Crystal record: HfTiMo2N4 (P2/m)

This crystal was modelled from HfZrMo2N4 (P2/m; itself made from MoN by substitution) by replacing Zr by Ti.

We optimised the atoms and lattice with plane-wave PBEsol in our DFT code, keeping the symmetry. We then ran the hybrid HSE06 (our DFT code) on the result. For comparison we relaxed it with the machine-learned potential PET-MAD-S 1.6.

Computing times, on virtual CPUs of a shared AMD EPYC server
Method | k-points | One run
PBEsol (our DFT code) | 8×14×7 | 50 s on 1 CPU
r2SCAN (our DFT code) | 8×14×7 | 92 s on 1 CPU
rMS-RPBEl (VASP) | 8×14×7 | not given
HSE06 (our DFT code) | 7×11×6 | 60 s on 6 CPUs
PET-MAD-S 1.6 | n/a | under 1 s on 1 CPU
One run is the wall time to compute the 8-atom cell from scratch, at fixed geometry with those k-points, plus any analysis of its bands, orbitals and charges, which differs between methods.

A machine-learned potential finds that this structure, once disturbed, distorts and gains at least 5 meV per atom. HSE06 tends to make a metal's bands too wide and its moments too large, so a GGA is often nearer to measurement. The density of states is a broadened average over interpolated bands, and can be 20% or more from the value at the Fermi level itself.

The crystal is monoclinic (P2/m). Its primitive cell in POSCAR format:
HfTiMo2N4
1.0
4.9632 0 0.0022
0 2.9039 0
0.0024 0 5.6439
N Ti Mo Hf
4 1 2 1
Direct
0.1618 0.5 0.2561
0.3313 0 0.7391
0.6687 0 0.2609
0.8382 0.5 0.7439
0.5 0.5 0.5
0 0 0
0 0 0.5
0.5 0.5 0

Property | PBEsol | HSE06 | PET-MAD-S 1.6
Formation energy (eV/atom) | −1.108 | n/a | −1.114
Volume per atom (Å³) | 10.17 | n/a | 10.44
Bulk modulus (GPa) | 323 | n/a | 272
Density of states at E_F (states/eV per atom) | 0.33 | 0.23 | n/a
Shear modulus (GPa) | 211 | n/a | 171
Debye temperature from elasticity (K) | 710 | n/a | 643
Highest phonon at Γ (cm⁻¹) | 641 | n/a | 576

It has no band gap in PBEsol, and the states at the Fermi level are mainly Mo d and Ti d. It has none in HSE06 either.

At 0 K, PBEsol finds no imaginary vibration at the zone centre, though PET-MAD-S 1.6 finds it unstable, with imaginary vibration at the zone centre (down to 116i cm⁻¹).